Orthorhombic Ta2ZnPb from first principles

This crystal was derived from Ta2ZnGe (Pmmm; itself made from TiGa by substitution) by replacing Ge by Pb.

VASP relaxed the cell in PBE, with PBE PAW potentials (Zn, Ta_pv, Pb_d), a 500 eV cutoff, Gaussian smearing of 0.1 eV. That geometry also served for SCAN (VASP). A copy was also relaxed with the machine-learned potential PET-OMat-S.

Computing times, on virtual CPUs of a shared server
Method | k-points | One run
PBE (VASP) | 13×9×6 | 96 s on 1 CPU
SCAN (VASP) | 13×9×6 | 7.1 min on 1 CPU
PET-OMat-S | n/a | under 1 s on 1 CPU
One run is the wall time to compute the 4-atom cell from scratch, at fixed geometry with those k-points, plus any analysis of its bands, orbitals and charges, which differs between methods.

A machine-learned potential finds that this structure, once disturbed, distorts and gains at least 45 meV per atom. The density of states is a broadened average over interpolated bands, and can be 20% or more from the value at the Fermi level itself. The Fermi velocity is from interpolated bands, which at times puts it 10 to 20% too low.

Property | Method and value
Formation energy (eV/atom) | PBE gives 0.440, PET-OMat-S gives 0.428
Volume per atom (Å³) | PBE gives 19.09, PET-OMat-S gives 19.02
Density of states at E_F (states/eV per atom) | PBE gives 0.58, SCAN gives 0.52
Highest phonon at Γ (cm⁻¹) | PBE gives 177, PET-OMat-S gives 177
Mean Fermi velocity (10⁵ m/s) | PBE gives 4.2, SCAN gives 4.8

It has no band gap in PBE, and the states at the Fermi level are mainly Ta d. With 17×12×8 k-points in place of 13×9×6, PBE gives a mean Fermi velocity of 4.6 × 10⁵ m/s.

At 0 K, PBE finds it unstable, with imaginary vibration at the zone centre (down to 55i cm⁻¹). In PBE it is unstable against its elements.

The crystal is orthorhombic (Pmmm). Its primitive cell in extended XYZ format, in Å:
4
Lattice="2.9692 0 0 0 4.3346 0 0 0 5.933" pbc="T T T"
Zn 0 0 0
Pb 0 0 2.966
Ta 1.485 2.167 1.355
Ta 1.485 2.167 4.578